Hf3W3Sb2 (R32)

Hf3W3Sb2 was derived from Ti3W3Sb2 (R32; itself made from Ta3Sb by substitution) by replacing Ti by Hf.

How was it computed?
Structure relaxed by PBEsol in the program VASP. Relaxed separately: the machine-learned potential PET-MAD-S 1.6.

Computing times, on virtual CPUs of a shared Intel Xeon (Granite Rapids) server
Method | k-points | One run
PBEsol (VASP) | 8×8×8 | not given
r2SCAN (our DFT code) | 8×8×8 | 1.9 min on 6 CPUs
PET-MAD-S 1.6 | n/a | under 1 s on 1 CPU
One run is the wall time to compute the 8-atom cell from scratch, at fixed geometry with those k-points, plus any analysis of its bands, orbitals and charges, which differs between methods.

The density of states is a broadened average over interpolated bands, and can be 20% or more from the value at the Fermi level itself.

Where are the atoms?
The crystal is trigonal (R32). Its primitive cell in fractional coordinates:
a, b, c = 5.261, 5.261, 5.261 Å; α, β, γ = 89.79°, 89.79°, 89.79°
Hf 0.7548 0.5 0.2452
Hf 0.5 0.2452 0.7548
Hf 0.2452 0.7548 0.5
Sb 0.2542 0.2542 0.2542
Sb 0.7458 0.7458 0.7458
W 0.7545 0 0.2455
W 0 0.2455 0.7545
W 0.2455 0.7545 0

What does the calculation predict?
Method | Formation energy (eV/atom) | Volume per atom (Å³) | Bulk modulus (GPa) | Density of states at E_F (states/eV per atom)
PBEsol | −0.017 | 18.21 | n/a | 0.44
PET-MAD-S 1.6 | −0.020 | 18.55 | 172 | n/a

It has no band gap in PBEsol, and the states at the Fermi level are mainly W d and Hf d.

What is known of its stability?
At 0 K, PET-MAD-S 1.6 finds no imaginary vibration in a supercell of 64 atoms.